NiMn2NbO6 (P1)

NiMn2NbO6 was derived from MgMn2NbO6 (P1) by replacing Mg by Ni.

How was it computed?
HSE06: hybrid DFT, gave the structure
r2SCAN: meta-GGA DFT, relaxed for itself
CHGNet 0.3.0: machine-learned potential, relaxed for itself

Computing times, on virtual CPUs of a shared AMD EPYC server
Method | k-points | One run
HSE06 | 3×3×3 | 1.9 min on 1 CPU
r2SCAN | 6×7×6 | 2 min on 2 CPUs
r2SCAN+rVV10 | 6×7×6 | 72 s on 2 CPUs
CHGNet 0.3.0 | n/a | under 1 s on 1 CPU
PBEsol+DMFT (w2dynamics) | 8×8×6 | not given
One run is the wall time to compute the 10-atom cell from scratch, at fixed geometry with those k-points, plus any analysis of its bands, orbitals and charges, which differs between methods. Semilocal runs correct the energies, forces and stresses of HSE06 for a coarse k-mesh, and a single run's time leaves them out. DMFT's k-points and times are for primitive cells, which can have fewer atoms, and one run covers its bands and all the iterations of its loop.

The formation energy's elemental references include antiferromagnetic fcc Mn. The HSE06 k-mesh is coarse, which can put its gap about 0.05 eV off. Bulk NiMn2NbO6 was computed with one antiparallel order, which can lower its symmetry. At its relaxed geometry under PBEsol, the parallel order ends about 100 meV per magnetic atom higher, and no other order was tried. That test may not hold for HSE06, which finds much larger moments.

What does the calculation predict?
Band gap (eV): HSE06 gives 2.74, r2SCAN gives 0.89
Formation energy (eV/atom): HSE06 gives −2.105, r2SCAN gives −2.143
Spin moment per atom (μB): HSE06 gives 0.10, r2SCAN gives 0.10
Volume per atom (Å³): HSE06 gives 10.87, r2SCAN gives 10.78, CHGNet 0.3.0 gives 11.37

PBEsol in a DFT program disagrees on the band gap, giving 0.00 eV. Dynamical mean-field theory (PBEsol+DMFT in w2dynamics; U = 6.8 eV and J = 0.76 eV on Mn d; U = 3.1 eV and J = 0.48 eV on Nb d; U = 8.9 eV and J = 0.93 eV on Ni d; a static U of 8 eV on O p) describes the paramagnet at 600 K. Such results depend on U and J, and a gap is typically 0.6 eV off. The paramagnet is an insulator, whose states are 65% Ni and Mn and Nb d just below the gap and 75% just above. It has a gap of about 2.0 eV and unscreened d moments of up to 4.8 μB. These are doubtful, since the loop parted the Mn sites' d counts by 0.3 electrons, which may be an artefact of its fixed density.

What is known of its stability?
At 0 K, PBEsol in a DFT program finds no imaginary vibration at the zone centre.

Where are the atoms?
The crystal is triclinic (P1). Its primitive cell in POSCAR format:
NiMn2NbO6
1.0
5.1506 -0.0405 -0.1184
2.4317 4.4581 0.1486
-0.0931 2.963 4.8528
O Ni Mn Nb
6 1 2 1
Direct
0.1517 0.0404 0.3341
0.3086 0.1021 0.7918
0.4018 0.4566 0.2909
0.6019 0.4738 0.798
0.8135 0.7801 0.3449
0.8997 0.795 0.8048
0.0193 0.984 0.0027
0.2205 0.5743 0.6165
0.7294 0.5575 0.1439
0.5326 0.9716 0.5205